MgCdCoO3 (P3m1)

This crystal was derived from MgCdZnO3 (P3m1; itself made from ZnO by substitution) by replacing Zn by Co.

How was it computed?
The geometry is from PBEsol (VASP, 520 eV cutoff) under symmetry constraints. Values from the machine-learned potential MACE-MPA-0 follow a separate relaxation.

Computing times, on virtual CPUs of a shared server
Method | k-points | One run
PBEsol (VASP) | 12×12×2 | 4.6 min on 4 CPUs
MACE-MPA-0 | n/a | under 1 s on 1 CPU
One run is the wall time to compute the 12-atom cell from scratch, at fixed geometry with those k-points, plus any analysis of its bands, orbitals and charges, which differs between methods.

The density of states is a broadened average over interpolated bands, and can be 20% or more from the value at the Fermi level itself. PBEsol often misses the gap of magnetic compounds like this one. The spins were started parallel, and another order may lie lower.

Where are the atoms?
The crystal is trigonal, P3m1 (No. 156), with a = 3.345 Å, c = 15.995 Å. Its sites are O 1b (1/3, 2/3, 0.2961), 1a (0, 0, 0.0998), 1b (1/3, 2/3, 0.6446), 1a (0, 0, 0.4978), 1b (1/3, 2/3, 0.9407), 1a (0, 0, 0.7860); Mg 1a (0, 0, 0.9774), 1b (1/3, 2/3, 0.8180); Co 1b (1/3, 2/3, 0.5223), 1a (0, 0, 0.6642); Cd 1b (1/3, 2/3, 0.1590), 1a (0, 0, 0.3548).

What is known of its stability?
At 0 K, MACE-MPA-0 finds no imaginary vibration in a supercell of 48 atoms.

What does the calculation predict?
Property | PBEsol | MACE-MPA-0
Formation energy (eV/atom) | −1.404 | n/a
Spin moment per atom (μB) | 0.50 | n/a
Volume per atom (Å³) | 12.92 | 13.73
Bulk modulus (GPa) | n/a | 106
Density of states within 0.4 eV of E_F (states/eV per atom) | 0.38 | n/a

It has no band gap in PBEsol, and the states at the Fermi level are mainly Co d.